Relaxed structures: VNi5

Films of VNi5 with (110) faces were cut to different thicknesses. Each has the bulk's composition, and bare surfaces. Indices refer to the conventional cell of the ordered crystal (C2/m). On the cubic axes of the simpler crystal in which V and Ni aren't told apart, (110) is of the type {311}. The in-plane lattice was held at the bulk's, and all atoms relaxed.

The (110) surface of VNi5 (C2/m), 6.3 Å film, relaxed in r2SCAN:
12
Lattice="4.9796 -0.0043 0 -1.2803 4.1121 0 0 0 18.2337" pbc="T T F"
Ni -0.013 3.72 6.587
Ni 2.497 3.74 6.597
Ni 2.499 1.477 7.525
V -0.008 1.431 7.566
Ni 1.224 3.303 8.587
Ni 3.721 3.279 8.632
Ni 1.255 1.092 9.602
Ni 3.752 1.068 9.647
V 0.004 2.944 10.668
Ni 2.477 2.894 10.709
Ni 2.479 0.631 11.637
Ni 0.009 0.655 11.646

The (110) surface of VNi5 (C2/m), 6.3 Å film, relaxed in PBEsol:
12
Lattice="4.9603 0 0 -1.2718 4.0991 0 0 0 18.2337" pbc="T T F"
Ni -0.008 3.705 6.592
Ni 2.49 3.726 6.602
Ni 2.49 1.472 7.527
V -0.007 1.427 7.565
Ni 1.222 3.293 8.591
Ni 3.71 3.272 8.634
Ni 1.25 1.09 9.6
Ni 3.738 1.069 9.643
V 0.007 2.935 10.668
Ni 2.47 2.89 10.707
Ni 2.471 0.636 11.632
Ni 0.008 0.657 11.642

The (110) surface of VNi5 (C2/m), 9.4 Å film, relaxed in r2SCAN:
18
Lattice="4.9796 -0.0043 0 -1.2803 4.1121 0 0 0 21.3652" pbc="T T F"
Ni -0.009 3.71 6.588
Ni 2.496 3.755 6.588
Ni 2.487 1.481 7.514
V 0 1.43 7.579
Ni 1.237 3.298 8.583
Ni 3.717 3.277 8.62
Ni 1.256 1.075 9.623
Ni 3.759 1.062 9.627
V -0.003 2.917 10.683
Ni 2.487 2.914 10.683
Ni 0.02 0.646 11.742
Ni 2.496 0.655 11.738
Ni 1.257 2.552 12.745
Ni 3.737 2.531 12.782
V 1.276 0.291 13.786
Ni 3.768 0.236 13.851
Ni 0.004 2.123 14.777
Ni 2.479 2.073 14.777

The (110) surface of VNi5 (C2/m), 9.4 Å film, relaxed in PBEsol:
18
Lattice="4.9603 0 0 -1.2718 4.0991 0 0 0 21.3652" pbc="T T F"
Ni -0.006 3.692 6.593
Ni 2.489 3.738 6.593
Ni 2.479 1.474 7.516
V 0.002 1.422 7.582
Ni 1.234 3.285 8.587
Ni 3.706 3.268 8.622
Ni 1.252 1.071 9.624
Ni 3.745 1.062 9.627
V 0 2.908 10.683
Ni 2.48 2.908 10.683
Ni 0.019 0.646 11.741
Ni 2.487 0.655 11.738
Ni 1.255 2.548 12.743
Ni 3.726 2.531 12.779
Ni 3.753 0.243 13.85
V 1.27 0.295 13.783
Ni 0.006 2.124 14.773
Ni 2.472 2.078 14.772

The (110) surface of VNi5 (C2/m), 12.5 Å film, relaxed in r2SCAN:
24
Lattice="4.9796 -0.0043 0 -1.2803 4.1121 0 0 0 24.4967" pbc="T T F"
Ni -0.013 3.713 6.587
Ni 2.492 3.76 6.589
Ni 2.482 1.485 7.51
V -0.004 1.436 7.578
Ni 1.232 3.301 8.579
Ni 3.715 3.282 8.62
Ni 1.258 1.079 9.624
Ni 3.757 1.067 9.62
V -0.004 2.923 10.688
Ni 2.48 2.914 10.68
Ni 0.012 0.648 11.733
Ni 2.503 0.647 11.73
Ni 1.262 2.532 12.763
Ni 3.75 2.528 12.767
V 1.278 0.256 13.809
Ni 3.774 0.261 13.817
Ni 0.016 2.1 14.873
Ni 2.497 2.108 14.876
Ni -1.239 3.991 15.918
Ni 1.258 4.005 15.877
V 1.278 1.744 16.919
Ni 3.772 1.69 16.987
Ni 2.481 3.527 17.908
Ni 0.007 3.578 17.91

The (110) surface of VNi5 (C2/m), 12.5 Å film, relaxed in PBEsol:
24
Lattice="4.9603 0 0 -1.2718 4.0991 0 0 0 24.4967" pbc="T T F"
Ni -0.008 3.692 6.593
Ni 2.487 3.74 6.596
Ni 2.475 1.475 7.513
V 0 1.424 7.582
Ni 1.231 3.286 8.585
Ni 3.705 3.27 8.624
Ni 1.255 1.072 9.627
Ni 3.745 1.063 9.622
V -0.001 2.911 10.691
Ni 2.474 2.905 10.682
Ni 0.013 0.646 11.732
Ni 2.494 0.646 11.73
Ni 1.259 2.525 12.764
Ni 3.739 2.526 12.767
V 1.273 0.26 13.806
Ni 3.758 0.266 13.815
Ni 0.017 2.099 14.87
Ni 2.487 2.108 14.875
Ni -1.231 3.985 15.912
Ni 1.256 4 15.873
V 1.272 1.747 16.915
Ni 3.757 1.696 16.983
Ni 2.474 3.53 17.901
Ni 0.008 3.578 17.904
